Relaxed structures: Co2NiAl3

One point defect at a time was put into Co2NiAl3: Al vacancy (next to 4 Co and 4 Ni); N interstitial. The perfect cell has 24 atoms. Its lattice was held, and the atoms relaxed.

A neutral Al vacancy (next to 4 Co and 4 Ni) in Co2NiAl3 (P4/mmm), 24-atom cell, relaxed in r2SCAN:
{"group": "I4mm", "cell": {"a": 5.658, "c": 17.131}, "sites": [["Al", "2a", 0, 0, 0.1656], ["Al", "2a", 0, 0, 0.4976], ["Al", "2a", 0, 0, 0.6678], ["Al", "2a", 0, 0, 0.835], ["Al", "2a", 0, 0, 0.9972], ["Al", "4b", 0, 0.5, 0.1662], ["Al", "4b", 0, 0.5, 0.3353], ["Al", "4b", 0, 0.5, 0.4987], ["Co", "8c", 0.2477, 0.2477, 0.4156], ["Co", "8c", 0.2497, 0.2497, 0.5837], ["Ni", "8c", 0.2457, 0.2457, 0.2511]]}

A neutral Al vacancy (next to 4 Co and 4 Ni) in Co2NiAl3 (P4/mmm), 24-atom cell, relaxed in PBEsol:
{"group": "I4mm", "cell": {"a": 5.641, "c": 17.224}, "sites": [["Al", "2a", 0, 0, 0.1652], ["Al", "2a", 0, 0, 0.4981], ["Al", "2a", 0, 0, 0.6678], ["Al", "2a", 0, 0, 0.8353], ["Al", "2a", 0, 0, 0.9969], ["Al", "4b", 0, 0.5, 0.1659], ["Al", "4b", 0, 0.5, 0.3354], ["Al", "4b", 0, 0.5, 0.4988], ["Co", "8c", 0.2466, 0.2466, 0.4154], ["Co", "8c", 0.2497, 0.2497, 0.5836], ["Ni", "8c", 0.245, 0.245, 0.2514]]}

A neutral N interstitial in Co2NiAl3 (P4/mmm), 24-atom cell, relaxed in r2SCAN:
{"group": "I4mm", "cell": {"a": 5.658, "c": 17.131}, "sites": [["Al", "8c", 0.2434, 0.2434, 0.9031], ["Al", "8c", 0.2454, 0.2454, 0.2422], ["Al", "8c", 0.2489, 0.2489, 0.5759], ["Co", "2a", 0, 0, 0.1578], ["Co", "2a", 0, 0, 0.3229], ["Co", "2a", 0, 0, 0.6748], ["Co", "2a", 0, 0, 0.8236], ["Co", "4b", 0, 0.5, 0.1591], ["Co", "4b", 0, 0.5, 0.3232], ["N", "2a", 0, 0, 0.5706], ["Ni", "2a", 0, 0, 0.467], ["Ni", "2a", 0, 0, 0.9913], ["Ni", "4b", 0, 0.5, 0.4886]]}

A neutral N interstitial in Co2NiAl3 (P4/mmm), 24-atom cell, relaxed in PBEsol:
{"group": "I4mm", "cell": {"a": 5.641, "c": 17.224}, "sites": [["Al", "8c", 0.2434, 0.2434, 0.9028], ["Al", "8c", 0.2453, 0.2453, 0.2423], ["Al", "8c", 0.2496, 0.2496, 0.0761], ["Co", "2a", 0, 0, 0.1584], ["Co", "2a", 0, 0, 0.3236], ["Co", "2a", 0, 0, 0.6741], ["Co", "2a", 0, 0, 0.8226], ["Co", "4b", 0, 0.5, 0.1592], ["Co", "4b", 0, 0.5, 0.3231], ["N", "2a", 0, 0, 0.5708], ["Ni", "2a", 0, 0, 0.4677], ["Ni", "2a", 0, 0, 0.9908], ["Ni", "4b", 0, 0.5, 0.4886]]}
